Relaxed structures: AlB2N3

In AlB2N3, every B atom was replaced by Ga or In. Each began in the structure of AlB2N3, and the atoms and the lattice relaxed within its symmetry.

AlGa2N3 (Cmcm), unstable to distortion according to a learned potential, relaxed in rev-vdW-DF2 (VASP):
{"group": "Cmcm", "cell": {"a": 3.313, "b": 17.209, "c": 4.586}, "sites": [["Al", "4c", 0, 0.3895, 0.75], ["Ga", "4c", 0, 0.0544, 0.75], ["Ga", "4c", 0, 0.2774, 0.25], ["N", "4c", 0, 0.058, 0.25], ["N", "4c", 0, 0.2804, 0.75], ["N", "4c", 0, 0.3894, 0.25]]}

AlIn2N3 (Cmcm), unstable to distortion according to a learned potential, relaxed in rev-vdW-DF2 (VASP):
{"group": "Cmcm", "cell": {"a": 3.563, "b": 18.771, "c": 4.816}, "sites": [["Al", "4c", 0, 0.3887, 0.75], ["In", "4c", 0, 0.0522, 0.75], ["In", "4c", 0, 0.2771, 0.25], ["N", "4c", 0, 0.0655, 0.25], ["N", "4c", 0, 0.288, 0.75], ["N", "4c", 0, 0.3896, 0.25]]}
